Relaxed structures: Ga2NP

Films of Ga2NP with (11-20) faces were cut to different thicknesses. Each has the bulk's composition, and bare surfaces. Indices refer to the conventional cell of the ordered crystal (R3m). On the cubic axes of the simpler crystal in which N and P aren't told apart, (11-20) is of the type {110}. The in-plane lattice was held at the bulk's, and all atoms relaxed.

Ga2NP (R3m), relaxed in r2SCAN (VASP):
{"group": "R3m", "cell": {"a": 3.524, "c": 17.471}, "sites": [["Ga", "3a", 0, 0, 0.5104], ["Ga", "3a", 0, 0, 0.9878], ["N", "3a", 0, 0, 0.8757], ["P", "3a", 0, 0, 0.3762]]}

The (11-20) surface of Ga2NP (R3m), 3.5 Å film, relaxed in r2SCAN (VASP):
8
Lattice="6.1689 -0.0086 0 -2.0051 5.765 0 0 0 14.755" pbc="T T F"
P 5.005 0.815 6.057
N 0.864 3.732 6.926
Ga -0.767 2.842 7.123
Ga 1.182 5.567 7.068
Ga -1.769 5.725 7.632
Ga 2.184 2.685 7.687
N 1.867 0.849 7.829
P 4.003 3.698 8.698

The (11-20) surface of Ga2NP (R3m), 5.3 Å film, relaxed in r2SCAN (VASP):
12
Lattice="6.1689 -0.0086 0 -2.0051 5.765 0 0 0 16.5101" pbc="T T F"
P 5.19 0.64 6.091
Ga -0.728 2.854 6.631
N 0.921 3.716 6.705
Ga 1.108 5.588 6.855
Ga 0.061 0.198 8.255
N 1.975 0.796 8.255
Ga 1.834 2.862 8.255
P 4.005 3.652 8.255
Ga 1.108 5.588 9.655
N 0.921 3.716 9.805
Ga -0.728 2.854 9.879
P 5.19 0.64 10.419

The (11-20) surface of Ga2NP (R3m), 7.0 Å film, relaxed in r2SCAN (VASP):
16
Lattice="6.1689 -0.0086 0 -2.0051 5.765 0 0 0 18.2651" pbc="T T F"
P 5.166 0.642 5.973
Ga -0.709 2.797 6.716
N 0.914 3.72 6.877
Ga 1.17 5.601 6.971
Ga 0.122 0.151 8.018
N 1.985 0.774 8.219
Ga 1.864 2.828 8.284
P 4.062 3.635 8.311
P 5.065 0.752 9.955
N 0.982 3.657 10.046
Ga 0.861 5.71 9.981
Ga -0.881 3.033 10.247
Ga 2.173 2.718 11.294
N 1.916 0.837 11.388
Ga -1.712 5.68 11.549
P 4.164 3.524 12.293
